Relaxed structures: Cu3PS4

In Cu3PS4, every Cu atom was replaced by Li or Ag. Each began in the structure of Cu3PS4, and the atoms and the lattice relaxed within its symmetry.

Li3PS4 (Pmn21), relaxed in PBEsol:
{"group": "Pmn2_1", "cell": {"a": 7.684, "b": 6.542, "c": 6.137}, "sites": [["Li", "2a", 0, 0.3525, 0.1073], ["Li", "4b", 0.2424, 0.1853, 0.5951], ["P", "2a", 0, 0.6831, 0.5949], ["S", "2a", 0, 0.3881, 0.7078], ["S", "2a", 0, 0.6909, 0.2602], ["S", "4b", 0.2195, 0.83, 0.7044]]}
